Computed properties of Pb3Sn2ZnS6 (P4mm)

This crystal was modelled from Pb3Sn2ZnTe6 (P4mm; itself made from PbTe by substitution) by replacing Te by S.

How was it computed?
VASP relaxed the cell in r2SCAN, with PBE PAW potentials (S, Zn, Sn_d, Pb_d), a 450 eV cutoff, Gaussian smearing of 0.02 eV. That geometry also served for the hybrid HSEsol (VASP). A copy was also relaxed with PBEsol (VASP).

Computing times, on virtual CPUs of a shared Intel Xeon server
Method | k-points | One run
r2SCAN (VASP) | 6×6×2 | 3.6 min on 4 CPUs
PBEsol (VASP) | 6×6×2 | 3.6 min on 1 CPU
LAK (VASP) | 6×6×2 | 28 min on 1 CPU
HSEsol (VASP) | 4×4×1 | 5.7 min on 2 CPUs
One run is the wall time to compute the 12-atom cell from scratch, at fixed geometry with those k-points, plus any analysis of its bands, orbitals and charges, which differs between methods.

A machine-learned potential finds that this structure, once disturbed, distorts and gains at least 38 meV per atom. Spin-orbit coupling is left out of the properties listed below, though the crystal holds Pb. The formation energy's elemental references include the S8 molecule.

Where are the atoms?
The crystal is tetragonal (P4mm). Its primitive cell in fractional coordinates:
a, b, c = 4.137, 4.137, 17.528 Å; α, β, γ = 90°, 90°, 90°
Zn 0 0 0.4953
Sn 0 0 0.8421
Sn 0.5 0.5 0.9993
S 0 0 0.9954
S 0.5 0.5 0.1662
S 0 0 0.3586
S 0.5 0.5 0.4979
S 0 0 0.6273
S 0.5 0.5 0.8452
Pb 0 0 0.1758
Pb 0.5 0.5 0.3464
Pb 0.5 0.5 0.6505

What does the calculation predict?
Method | Band gap (eV) | Formation energy (eV/atom) | Volume per atom (Å³) | Harmonic-mean electron mass (m_e)
r2SCAN | 0.47 | −0.537 | 25.00 | 0.333
HSEsol | 0.63 | n/a | n/a | n/a
PBEsol | n/a | −0.468 | 23.83 | n/a

In r2SCAN the gap is nearly direct; the valence edge is mainly S p and Sn s; the conduction edge is mainly Sn p and S s.

What is known of its stability?
At 0 K, the machine-learned potential PET-MAD-S 1.6 finds it unstable, with imaginary vibration at the zone centre (down to 156i cm⁻¹).